Monoclinic Sn4Zn3PbSe2Te6 from first principles

This crystal was built from Sn2Ge2SeTe3 (R3m; itself made from GeTe by substitution) by replacing 25% of the Ge by Pb in an ordered pattern, then replacing Ge by Zn.

PBEsol: plane-wave DFT (VASP), gave the structure
HSE06: hybrid DFT (VASP), at the PBEsol geometry
PET-OMAD-S: machine-learned potential, relaxed for itself

Computing times, on virtual CPUs of a shared AMD EPYC server
Method | k-points | One run
PBEsol (VASP) | 8×4×2 | 3.9 min on 8 CPUs
r2SCAN (VASP) | 8×4×2 | 6.7 min on 16 CPUs
HSE06 (VASP) | 4×3×1 | 12 min on 16 CPUs
PET-OMAD-S | n/a | under 1 s on 1 CPU
One run is the wall time to compute the 16-atom cell from scratch, at fixed geometry with those k-points, plus any analysis of its bands, orbitals and charges, which differs between methods.

An atom moved by 1.1 Å as the cell relaxed, so its bonds may not be those that it was built with. A machine-learned potential finds that this structure, once disturbed, distorts and gains at least 53 meV per atom. Spin-orbit coupling is left out of the properties listed below, though the crystal holds Pb and Te.

Monoclinic, Pm (No. 6), with a = 7.539 Å, b = 4.214 Å, c = 14.684 Å, β = 96.9°
Pb 1b (0.965, 1/2, 0.4805)
Zn 1a (0.510, 0, 0.5876), 1a (0.309, 0, 0.7834), 1b (0.816, 1/2, 0.7569)
Se 1a (0.088, 0, 0.3559), 1b (0.589, 1/2, 0.3625)
Sn 1a (0.012, 0, 0.9990), 1b (0.523, 1/2, 0.9951), 1a (0.726, 0, 0.2625), 1b (0.250, 1/2, 0.2601)
Te 1b (0.872, 1/2, 0.1160), 1a (0.371, 0, 0.1128), 1a (0.850, 0, 0.6268), 1b (0.322, 1/2, 0.6105), 1b (0.146, 1/2, 0.8479), 1a (0.653, 0, 0.8426)

Property | PBEsol | HSE06 | PET-OMAD-S
Band gap (eV) | 0.10 | 0.43 | n/a
Formation energy (eV/atom) | −0.269 | n/a | −0.276
Volume per atom (Å³) | 28.95 | n/a | 28.76

At 0 K, PET-OMAD-S finds it unstable, with imaginary vibration at the zone centre (down to 38i cm⁻¹).